Tetragonal Co2FeB2 from first principles

Co2FeB2 was derived from Mn2FeB2 (P4/mbm) by replacing Mn by W, then replacing W by Co.

PBEsol: plane-wave DFT (VASP), gave the structure
r2SCAN+SOC: meta-GGA DFT (VASP), at the PBEsol geometry

Computing times, on virtual CPUs of a shared Intel Xeon server
Method | k-points | One run
PBEsol (VASP) | 6×6×10 | not given
r2SCAN+SOC (VASP) | 6×6×10 | not given
OFR2 (VASP) | 6×6×10 | not given
LAK (VASP) | 6×6×10 | not given
PBEsol+DMFT (w2dynamics) | 16×10×10 | 12 min on 8 CPUs
One run is the wall time to compute the 10-atom cell from scratch, at fixed geometry with those k-points, plus any analysis of its bands, orbitals and charges, which differs between methods. DMFT's k-points and times are for primitive cells, which can have fewer atoms, and one run covers its bands and all the iterations of its loop.

A machine-learned potential finds that this structure, once disturbed, distorts and gains at least 18 meV per atom. The anisotropy is the energy with the spins across an axis, as a mean over such directions, less that with them along it. Here that axis is the crystal's main axis of symmetry. It is the spin-orbit part alone, with no dipolar or shape energy, for a perfectly ordered crystal at 0 K, from the magnetic force theorem on a finer k-mesh than the one listed (in the first method, 12×12×22). In tests on 17 metals, PBEsol gave the measured sign for 16, but came within a factor of two for only 10. Bulk Co2FeB2 was computed with parallel spins. At its relaxed geometry under PBEsol, the lower of two antiparallel starts ends about 25 meV per magnetic atom higher, and no other order was tried.

Property | PBEsol | r2SCAN+SOC
Formation energy (eV/atom) | −0.237 | n/a
Spin moment per atom (μB) | 0.44 | 0.97
Volume per atom (Å³) | 8.19 | n/a
Magnetocrystalline anisotropy (positive for an easy axis), in meV/atom | −0.023 | n/a

It has no band gap in PBEsol, and the states at the Fermi level are mainly Co d and Fe d. Dynamical mean-field theory (PBEsol+DMFT in w2dynamics; U = 7.3 eV and J = 0.88 eV on Co d; U = 6.6 eV and J = 0.82 eV on Fe d) describes the paramagnet at 600 K. Such results depend on U and J. The paramagnet is a metal whose quasiparticles are damped, so its mass enhancement is rough. It has a mass enhancement of 2.0 and unscreened d moments of up to 1.1 μB.

At 0 K, PBEsol finds no imaginary vibration at the zone centre.

The crystal is tetragonal (P4/mbm). Its primitive cell in JSON:
{"lattice_angstrom": [[5.2753, 0.0, 0.0], [0.0, 5.2753, 0.0], [0.0, 0.0, 2.9429]], "species": ["B", "B", "B", "B", "Co", "Co", "Co", "Co", "Fe", "Fe"], "fractional": [[0.3765, 0.8765, 0.5], [0.6235, 0.1235, 0.5], [0.1235, 0.3765, 0.5], [0.8765, 0.6235, 0.5], [0.1659, 0.6659, 0.0], [0.8341, 0.3341, 0.0], [0.3341, 0.1659, 0.0], [0.6659, 0.8341, 0.0], [0.0, 0.0, 0.5], [0.5, 0.5, 0.5]]}